Relaxed structures: PdSe2

Hydrostatic pressure was applied to PdSe2. The atoms and the lattice relaxed at each pressure.

PdSe2 (Pa-3), relaxed in GAM (VASP):
{"group": "Pa-3", "cell": {"a": 6.466}, "sites": [["Pd", "4b", 0, 0, 0.5], ["Se", "8c", 0.1038, 0.1038, 0.1038]]}

PdSe2 (Pa-3), relaxed in vdW-DF-cx (VASP):
{"group": "Pa-3", "cell": {"a": 6.181}, "sites": [["Pd", "4b", 0, 0, 0.5], ["Se", "8c", 0.1154, 0.1154, 0.1154]]}

PdSe2 (Pa-3), at 5 GPa, relaxed in r2SCAN (our DFT code):
{"group": "Pa-3", "cell": {"a": 6.137}, "sites": [["Pd", "4b", 0, 0, 0.5], ["Se", "8c", 0.1121, 0.1121, 0.1121]]}

PdSe2 (Pa-3), at 5 GPa, relaxed in PBEsol (our DFT code):
{"group": "Pa-3", "cell": {"a": 6.055}, "sites": [["Pd", "4b", 0, 0, 0.5], ["Se", "8c", 0.1181, 0.1181, 0.1181]]}

PdSe2 (Pa-3), at 5 GPa, relaxed in GAM (VASP):
{"group": "Pa-3", "cell": {"a": 6.3}, "sites": [["Pd", "4b", 0, 0, 0.5], ["Se", "8c", 0.1067, 0.1067, 0.1067]]}

PdSe2 (Pa-3), at 5 GPa, relaxed in r2SCAN+SOC (our DFT code):
{"group": "Pa-3", "cell": {"a": 6.138}, "sites": [["Pd", "4b", 0, 0, 0.5], ["Se", "8c", 0.1121, 0.1121, 0.1121]]}

PdSe2 (Pa-3), at 5 GPa, relaxed in HSE06 (VASP):
{"group": "Pa-3", "cell": {"a": 6.109}, "sites": [["Pd", "4b", 0, 0, 0.5], ["Se", "8c", 0.1113, 0.1113, 0.1113]]}

PdSe2 (Pa-3), at 10 GPa, relaxed in r2SCAN (our DFT code):
{"group": "Pa-3", "cell": {"a": 6.057}, "sites": [["Pd", "4b", 0, 0, 0.5], ["Se", "8c", 0.1134, 0.1134, 0.1134]]}

PdSe2 (Pa-3), at 10 GPa, relaxed in PBEsol (our DFT code):
{"group": "Pa-3", "cell": {"a": 5.984}, "sites": [["Pd", "4b", 0, 0, 0.5], ["Se", "8c", 0.1191, 0.1191, 0.1191]]}

PdSe2 (Pa-3), at 10 GPa, relaxed in GAM (VASP):
{"group": "Pa-3", "cell": {"a": 6.183}, "sites": [["Pd", "4b", 0, 0, 0.5], ["Se", "8c", 0.1084, 0.1084, 0.1084]]}

PdSe2 (Pa-3), at 10 GPa, relaxed in r2SCAN+SOC (our DFT code):
{"group": "Pa-3", "cell": {"a": 6.057}, "sites": [["Pd", "4b", 0, 0, 0.5], ["Se", "8c", 0.1135, 0.1135, 0.1135]]}

PdSe2 (Pa-3), at 15 GPa, relaxed in r2SCAN (our DFT code):
{"group": "Pa-3", "cell": {"a": 5.988}, "sites": [["Pd", "4b", 0, 0, 0.5], ["Se", "8c", 0.1147, 0.1147, 0.1147]]}

PdSe2 (Pa-3), at 15 GPa, relaxed in PBEsol (our DFT code):
{"group": "Pa-3", "cell": {"a": 5.923}, "sites": [["Pd", "4b", 0, 0, 0.5], ["Se", "8c", 0.1204, 0.1204, 0.1204]]}

PdSe2 (Pa-3), at 15 GPa, relaxed in GAM (VASP):
{"group": "Pa-3", "cell": {"a": 6.091}, "sites": [["Pd", "4b", 0, 0, 0.5], ["Se", "8c", 0.1098, 0.1098, 0.1098]]}

PdSe2 (Pa-3), at 15 GPa, relaxed in vdW-DF-cx (VASP):
{"group": "Pa-3", "cell": {"a": 5.946}, "sites": [["Pd", "4b", 0, 0, 0.5], ["Se", "8c", 0.121, 0.121, 0.121]]}

PdSe2 (Pa-3), at 15 GPa, relaxed in r2SCAN+SOC (our DFT code):
{"group": "Pa-3", "cell": {"a": 5.988}, "sites": [["Pd", "4b", 0, 0, 0.5], ["Se", "8c", 0.1148, 0.1148, 0.1148]]}
